Relaxed structures: HAlO2

In HAlO2, every Al atom was replaced by Ga or In. Each began in the structure of HAlO2, and the atoms and the lattice relaxed within its symmetry.

HAlO2 (Pmn21), relaxed in PBEsol (VASP):
{"group": "Pmn2_1", "cell": {"a": 2.841, "b": 4.186, "c": 4.703}, "sites": [["Al", "2a", 0, 0.7345, 0.9922], ["H", "2a", 0, 0.7821, 0.4816], ["O", "2a", 0, 0.5072, 0.6445], ["O", "2a", 0, 0.9937, 0.3471]]}

HAlO2 (Pmn21), relaxed in LDA (Quantum ESPRESSO):
{"group": "Pmn2_1", "cell": {"a": 2.817, "b": 4.136, "c": 4.657}, "sites": [["Al", "2a", 0, 0.7443, 0.9917], ["H", "2a", 0, 0.7618, 0.4877], ["O", "2a", 0, 0.5094, 0.6408], ["O", "2a", 0, 0.9908, 0.3452]]}

HAlO2 (Pmn21), relaxed in WC (SIESTA):
{"group": "Pmn2_1", "cell": {"a": 2.85, "b": 4.165, "c": 4.704}, "sites": [["Al", "2a", 0, 0.7425, 0.992], ["H", "2a", 0, 0.7656, 0.4864], ["O", "2a", 0, 0.5102, 0.6409], ["O", "2a", 0, 0.9901, 0.3461]]}

HGaO2 (Pmn21), relaxed in PBEsol (VASP):
{"group": "Pmn2_1", "cell": {"a": 2.97, "b": 4.304, "c": 4.903}, "sites": [["Ga", "2a", 0, 0.7312, 0.9928], ["H", "2a", 0, 0.7889, 0.4808], ["O", "2a", 0, 0.5133, 0.6393], ["O", "2a", 0, 0.9908, 0.3526]]}

HGaO2 (Pmn21), relaxed in LDA (Quantum ESPRESSO):
{"group": "Pmn2_1", "cell": {"a": 2.942, "b": 4.247, "c": 4.846}, "sites": [["Ga", "2a", 0, 0.7391, 0.9923], ["H", "2a", 0, 0.7727, 0.485], ["O", "2a", 0, 0.5146, 0.6369], ["O", "2a", 0, 0.9876, 0.3512]]}

HInO2 (Pmn21), relaxed in PBEsol (VASP):
{"group": "Pmn2_1", "cell": {"a": 3.293, "b": 4.555, "c": 5.295}, "sites": [["H", "2a", 0, 0.7841, 0.4809], ["In", "2a", 0, 0.7348, 0.9948], ["O", "2a", 0, 0.5277, 0.6286], ["O", "2a", 0, 0.9774, 0.3611]]}

HInO2 (Pmn21), relaxed in LDA (Quantum ESPRESSO):
{"group": "Pmn2_1", "cell": {"a": 3.25, "b": 4.485, "c": 5.224}, "sites": [["H", "2a", 0, 0.7661, 0.4864], ["In", "2a", 0, 0.7428, 0.993], ["O", "2a", 0, 0.528, 0.626], ["O", "2a", 0, 0.9744, 0.3601]]}

HInO2 (Pmn21), relaxed in WC (SIESTA):
{"group": "Pmn2_1", "cell": {"a": 3.32, "b": 4.545, "c": 5.323}, "sites": [["H", "2a", 0, 0.7741, 0.4841], ["In", "2a", 0, 0.7391, 0.9944], ["O", "2a", 0, 0.5303, 0.6255], ["O", "2a", 0, 0.9752, 0.3613]]}

HGaO2 (Pnnm), held on the lattice of HAlO2, relaxed in PBEsol (VASP):
{"group": "Pnnm", "cell": {"a": 4.186, "b": 4.703, "c": 2.841}, "sites": [["Ga", "2b", 0, 0, 0.5], ["H", "2d", 0, 0.5, 0.5], ["O", "4g", 0.2327, 0.6443, 0.5]]}

HGaO2 (Pnnm), held on the lattice of HAlO2, relaxed in LDA (Quantum ESPRESSO):
{"group": "Pnnm", "cell": {"a": 4.135, "b": 4.656, "c": 2.817}, "sites": [["Ga", "2b", 0, 0, 0.5], ["H", "2d", 0, 0.5, 0.5], ["O", "4g", 0.2338, 0.6457, 0.5]]}
